Relaxed structures: AuCo4GaS8

In AuCo4GaS8 at 4 GPa, every Ga atom was replaced by Al or In. Each began in the structure of AuCo4GaS8, and the atoms and the lattice relaxed at 4 GPa within its symmetry.

AuCo4AlS8 (F-43m), at 4 GPa, relaxed in PBE (VASP):
{"group": "F-43m", "cell": {"a": 9.57}, "sites": [["Al", "4a", 0, 0, 0], ["Au", "4c", 0.25, 0.25, 0.25], ["Co", "16e", 0.1224, 0.1224, 0.6224], ["S", "16e", 0.1061, 0.1061, 0.3939], ["S", "16e", 0.1378, 0.1378, 0.8622]]}

AuCo4InS8 (F-43m), at 4 GPa, relaxed in PBE (VASP):
{"group": "F-43m", "cell": {"a": 9.709}, "sites": [["Au", "4c", 0.25, 0.25, 0.25], ["Co", "16e", 0.1225, 0.1225, 0.6225], ["In", "4a", 0, 0, 0], ["S", "16e", 0.106, 0.106, 0.394], ["S", "16e", 0.1448, 0.1448, 0.8552]]}
